Relaxed structures: SrAlGeH

Biaxial strain was applied to SrAlGeH in the (0001) plane. Positive strain is tensile. Indices refer to the conventional cell of the ordered crystal (P3m1). The atoms and the rest of the lattice relaxed, so that the only stress is the imposed one.

SrAlGeH (P3m1), -1% biaxial strain in the (0001) plane, relaxed in PBEsol (Quantum ESPRESSO):
{"group": "P3m1", "cell": {"a": 4.188, "c": 4.872}, "sites": [["Al", "1a", 0, 0, 0.4606], ["Ge", "1c", "2/3", "1/3", 0.5634], ["H", "1a", 0, 0, 0.1006], ["Sr", "1b", "1/3", "2/3", 0.0046]]}

SrAlGeH (P3m1), -1% biaxial strain in the (0001) plane, relaxed in PBE (GPAW):
{"group": "P3m1", "cell": {"a": 4.233, "c": 5.028}, "sites": [["Al", "1a", 0, 0, 0.4563], ["Ge", "1c", "2/3", "1/3", 0.5635], ["H", "1a", 0, 0, 0.1082], ["Sr", "1b", "1/3", "2/3", 0.0012]]}

SrAlGeH (P3m1), +1% biaxial strain in the (0001) plane, relaxed in PBEsol (Quantum ESPRESSO):
{"group": "P3m1", "cell": {"a": 4.272, "c": 4.797}, "sites": [["Al", "1a", 0, 0, 0.4638], ["Ge", "1c", "2/3", "1/3", 0.5616], ["H", "1a", 0, 0, 0.0978], ["Sr", "1b", "1/3", "2/3", 0.006]]}

SrAlGeH (P3m1), +1% biaxial strain in the (0001) plane, relaxed in PBE (GPAW):
{"group": "P3m1", "cell": {"a": 4.319, "c": 4.963}, "sites": [["Al", "1a", 0, 0, 0.4584], ["Ge", "1c", "2/3", "1/3", 0.5623], ["H", "1a", 0, 0, 0.1062], ["Sr", "1b", "1/3", "2/3", 0.0022]]}

SrAlGeH (P3m1), +2% biaxial strain in the (0001) plane, relaxed in PBEsol (Quantum ESPRESSO):
{"group": "P3m1", "cell": {"a": 4.315, "c": 4.761}, "sites": [["Al", "1a", 0, 0, 0.4654], ["Ge", "1c", "2/3", "1/3", 0.5609], ["H", "1a", 0, 0, 0.0964], ["Sr", "1b", "1/3", "2/3", 0.0066]]}

SrAlGeH (P3m1), +2% biaxial strain in the (0001) plane, relaxed in PBE (GPAW):
{"group": "P3m1", "cell": {"a": 4.362, "c": 4.931}, "sites": [["Al", "1a", 0, 0, 0.4595], ["Ge", "1c", "2/3", "1/3", 0.562], ["H", "1a", 0, 0, 0.1051], ["Sr", "1b", "1/3", "2/3", 0.0026]]}

SrAlGeH (P3m1), +2% biaxial strain in the (0001) plane, other dimensions held, relaxed in PBEsol (Quantum ESPRESSO):
{"group": "P3m1", "cell": {"a": 4.315, "c": 4.835}, "sites": [["Al", "1a", 0, 0, 0.4631], ["Ge", "1c", "2/3", "1/3", 0.5614], ["H", "1a", 0, 0, 0.0998], ["Sr", "1b", "1/3", "2/3", 0.0049]]}

SrAlGeH (P3m1), +2% biaxial strain in the (0001) plane, other dimensions held, relaxed in PBE (GPAW):
{"group": "P3m1", "cell": {"a": 4.362, "c": 4.995}, "sites": [["Al", "1a", 0, 0, 0.458], ["Ge", "1c", "2/3", "1/3", 0.5621], ["H", "1a", 0, 0, 0.1079], ["Sr", "1b", "1/3", "2/3", 0.0012]]}
